Relaxed structures: BaO2

In BaO2, one O atom in 16 (site 2 of 2) was replaced by N or F. All runs used one cell of 24 atoms, in which the atoms and the lattice relaxed.

F substituting for O (site 2 of 2) in BaO2 (Pnma), 1 in 16, spin-polarized, relaxed in r2SCAN:
24
Lattice="0.3198 5.2123 4.6084 0.3198 -5.2123 4.6084 9.0214 0 0.6557" pbc="T T T"
O 1.81 -1.303 1.586
O 6.275 -1.303 2.272
O 3.176 1.344 3.136
Ba 3.735 -1.303 3.337
Ba 8.343 -1.303 3.737
O 9.062 1.312 3.883
Ba 3.82 3.909 3.859
O 4.304 -3.872 4.102
O 4.304 1.266 4.102
Ba 7.949 3.909 4.252
O 1.453 -1.303 4.724
O 8.035 -3.75 4.905
O 8.035 1.144 4.905
O 1.003 3.909 5.242
Ba 1.609 -3.887 5.493
Ba 1.609 1.28 5.493
O 5.613 3.909 5.783
O 0.791 -1.303 5.897
F 3.968 -1.303 5.878
Ba 5.846 -3.572 6.243
Ba 5.846 0.966 6.243
O 6.466 -1.303 7.164
O 3.496 1.262 7.744
O 9.382 1.295 8.491

F substituting for O (site 2 of 2) in BaO2 (Pnma), 1 in 16, spin-polarized, relaxed in PBE:
24
Lattice="0.2867 5.2376 4.6025 0.2867 -5.2376 4.6025 9.2579 0 0.5736" pbc="T T T"
O 6.382 -1.309 2.301
O 3.24 1.373 3.122
Ba 3.76 -1.309 3.314
Ba 4.041 3.928 3.745
O 9.229 1.34 3.856
O 4.464 -3.886 3.977
Ba 8.395 -1.309 3.969
O 4.464 1.267 3.977
Ba 8.17 3.928 4.105
O 1.487 -1.309 4.597
O 8.168 -3.87 4.868
O 8.168 1.252 4.868
Ba 1.523 -3.851 5.52
Ba 1.523 1.233 5.52
O 0.835 3.928 5.567
O 5.745 3.928 5.745
O 0.682 -1.309 5.786
F 4.147 -1.309 5.803
O 2.252 3.928 5.824
Ba 5.941 -3.668 6.152
Ba 5.941 1.049 6.152
O 6.663 -1.309 6.996
O 3.527 1.246 7.725
O 9.516 1.279 8.459
